Relaxed structures: GaAl3N4

In GaAl3N4, every Ga atom was replaced by B, Sc or Ti. Each began in the structure of GaAl3N4, and the atoms and the lattice relaxed within its symmetry.

GaAl3N4 (P-43m), relaxed in LDA (Quantum ESPRESSO):
{"group": "P-43m", "cell": {"a": 4.362}, "sites": [["Al", "3c", 0, 0.5, 0.5], ["Ga", "1a", 0, 0, 0], ["N", "4e", 0.2553, 0.2553, 0.7447]]}

BAl3N4 (P-43m), relaxed in LDA (Quantum ESPRESSO):
{"group": "P-43m", "cell": {"a": 4.155}, "sites": [["Al", "3c", 0, 0.5, 0.5], ["B", "1a", 0, 0, 0], ["N", "4e", 0.2275, 0.2275, 0.7725]]}

ScAl3N4 (P-43m), relaxed in LDA (Quantum ESPRESSO):
{"group": "P-43m", "cell": {"a": 4.454}, "sites": [["Al", "3c", 0, 0.5, 0.5], ["N", "4e", 0.2629, 0.2629, 0.7371], ["Sc", "1a", 0, 0, 0]]}

ScAl3N4 (P-43m), held on the lattice of GaAl3N4, relaxed in LDA (Quantum ESPRESSO):
{"group": "P-43m", "cell": {"a": 4.362}, "sites": [["Al", "3c", 0, 0.5, 0.5], ["N", "4e", 0.2635, 0.2635, 0.7365], ["Sc", "1a", 0, 0, 0]]}
